Relaxed structures: TaMo3S7Te

In TaMo3S7Te, every Ta atom was replaced by V, W or Re. Each began in the structure of TaMo3S7Te, and the atoms and the lattice relaxed within its symmetry.

VMo3S7Te (P3m1), spin-polarized, relaxed in rev-vdW-DF2 (VASP):
{"group": "P3m1", "cell": {"a": 3.213, "c": 24.688}, "sites": [["Mo", "1a", 0, 0, 0.6274], ["Mo", "1c", "2/3", "1/3", 0.3849], ["Mo", "1c", "2/3", "1/3", 0.8753], ["S", "1a", 0, 0, 0.446], ["S", "1a", 0, 0, 0.8124], ["S", "1a", 0, 0, 0.9382], ["S", "1c", "2/3", "1/3", 0.0595], ["S", "1c", "2/3", "1/3", 0.1782], ["S", "1c", "2/3", "1/3", 0.5646], ["S", "1c", "2/3", "1/3", 0.6904], ["Te", "1a", 0, 0, 0.3044], ["V", "1a", 0, 0, 0.1186]]}

WMo3S7Te (P3m1), relaxed in r2SCAN+D3(BJ) (VASP):
{"group": "P3m1", "cell": {"a": 3.21, "c": 25.173}, "sites": [["Mo", "1a", 0, 0, 0.6291], ["Mo", "1c", "2/3", "1/3", 0.3871], ["Mo", "1c", "2/3", "1/3", 0.8727], ["S", "1a", 0, 0, 0.4471], ["S", "1a", 0, 0, 0.8114], ["S", "1a", 0, 0, 0.9339], ["S", "1c", "2/3", "1/3", 0.0555], ["S", "1c", "2/3", "1/3", 0.1785], ["S", "1c", "2/3", "1/3", 0.5679], ["S", "1c", "2/3", "1/3", 0.6903], ["Te", "1a", 0, 0, 0.3096], ["W", "1a", 0, 0, 0.117]]}

WMo3S7Te (P3m1), relaxed in rev-vdW-DF2 (VASP):
{"group": "P3m1", "cell": {"a": 3.211, "c": 25.164}, "sites": [["Mo", "1a", 0, 0, 0.6292], ["Mo", "1c", "2/3", "1/3", 0.3868], ["Mo", "1c", "2/3", "1/3", 0.8728], ["S", "1a", 0, 0, 0.4475], ["S", "1a", 0, 0, 0.8109], ["S", "1a", 0, 0, 0.9345], ["S", "1c", "2/3", "1/3", 0.055], ["S", "1c", "2/3", "1/3", 0.1793], ["S", "1c", "2/3", "1/3", 0.5674], ["S", "1c", "2/3", "1/3", 0.6909], ["Te", "1a", 0, 0, 0.3085], ["W", "1a", 0, 0, 0.1172]]}

VMo3S7Te (P3m1), held on the lattice of TaMo3S7Te, spin-polarized, relaxed in r2SCAN+D3(BJ) (VASP):
{"group": "P3m1", "cell": {"a": 3.253, "c": 24.894}, "sites": [["Mo", "1a", 0, 0, 0.6275], ["Mo", "1c", "2/3", "1/3", 0.3858], ["Mo", "1c", "2/3", "1/3", 0.8744], ["S", "1a", 0, 0, 0.4454], ["S", "1a", 0, 0, 0.813], ["S", "1a", 0, 0, 0.9358], ["S", "1c", "2/3", "1/3", 0.06], ["S", "1c", "2/3", "1/3", 0.1771], ["S", "1c", "2/3", "1/3", 0.5662], ["S", "1c", "2/3", "1/3", 0.6889], ["Te", "1a", 0, 0, 0.3077], ["V", "1a", 0, 0, 0.1184]]}

VMo3S7Te (P3m1), held on the lattice of TaMo3S7Te, spin-polarized, relaxed in rev-vdW-DF2 (VASP):
{"group": "P3m1", "cell": {"a": 3.252, "c": 24.862}, "sites": [["Mo", "1a", 0, 0, 0.6271], ["Mo", "1c", "2/3", "1/3", 0.3846], ["Mo", "1c", "2/3", "1/3", 0.8754], ["S", "1a", 0, 0, 0.4448], ["S", "1a", 0, 0, 0.8134], ["S", "1a", 0, 0, 0.9375], ["S", "1c", "2/3", "1/3", 0.0606], ["S", "1c", "2/3", "1/3", 0.1779], ["S", "1c", "2/3", "1/3", 0.5651], ["S", "1c", "2/3", "1/3", 0.6892], ["Te", "1a", 0, 0, 0.3054], ["V", "1a", 0, 0, 0.119]]}
